Crystal record: CaIr2Ga2 (P4/mbm)

This crystal was modelled from MgIr2Ga2 (P4/mbm) by replacing Mg by Ca.

We optimised the atoms and lattice with plane-wave r2SCAN in VASP, keeping the symmetry. For comparison we relaxed it with PBEsol (GPAW), the machine-learned potential PET-MAD-S 1.6 and rMS-RPBEl (VASP).

Computing times, on virtual CPUs of a shared Intel Xeon server
Method | k-points | One run
r2SCAN (VASP) | 4×4×11 | not given
r2SCAN (GPAW) | 4×4×11 | 6.6 min on 8 CPUs
PBEsol (GPAW) | 4×4×11 | 1.9 min on 2 CPUs
SCAN (VASP) | 4×4×11 | not given
rMS-RPBEl (VASP) | 4×4×11 | not given
PET-MAD-S 1.6 | n/a | under 1 s on 1 CPU
One run is the wall time to compute the 10-atom cell from scratch, at fixed geometry with those k-points, plus any analysis of its bands, orbitals and charges, which differs between methods.

rMS-RPBEl is a regularised meta-GGA “made simple”, meant for molecules on metals. The density of states is a broadened average over interpolated bands, and can be 20% or more from the value at the Fermi level itself.

Method | Formation energy (eV/atom) | Volume per atom (Å³) | Bulk modulus (GPa) | Density of states at E_F (states/eV per atom)
r2SCAN | −0.597 | 16.18 | n/a | 0.26
PBEsol | −0.523 | 16.03 | n/a | 0.28
PET-MAD-S 1.6 | −0.596 | 16.12 | 153 | n/a
rMS-RPBEl | −0.473 | 16.28 | n/a | 0.28

It has no band gap in r2SCAN, and the states at the Fermi level are mainly Ir d.

At 0 K, PET-MAD-S 1.6 finds no imaginary vibration in a supercell of 40 atoms.

The crystal is tetragonal, P4/mbm (No. 127), with a = 7.480 Å, c = 2.891 Å. Its sites are Ca 2a (0, 0, 0); Ga 4g (0.129, 0.371, 0); Ir 4h (0.334, 0.166, 1/2).